Relaxed structures: RuO4

Hydrostatic pressure was applied to RuO4. The atoms and the lattice relaxed at each pressure.

RuO4 (C2/c), at 2 GPa, relaxed in LDA (SIESTA):
{"group": "C2/c", "cell": {"a": 8.643, "b": 4.033, "c": 7.765, "beta": 116.76}, "sites": [["O", "8f", 0.1265, 0.4859, 0.6872], ["O", "8f", 0.1271, 0.0004, 0.9391], ["Ru", "4e", 0, 0.2434, 0.75]]}

RuO4 (C2/c), at 4 GPa, relaxed in LDA (SIESTA):
{"group": "C2/c", "cell": {"a": 8.548, "b": 3.972, "c": 7.662, "beta": 116.75}, "sites": [["O", "8f", 0.1276, 0.4902, 0.6861], ["O", "8f", 0.1286, 0.0025, 0.4414], ["Ru", "4e", 0, 0.2441, 0.75]]}

RuO4 (C2/c), at 6 GPa, relaxed in LDA (SIESTA):
{"group": "C2/c", "cell": {"a": 8.474, "b": 3.924, "c": 7.578, "beta": 116.74}, "sites": [["O", "8f", 0.1286, 0.4939, 0.6853], ["O", "8f", 0.1298, 0.0046, 0.4433], ["Ru", "4e", 0, 0.245, 0.75]]}
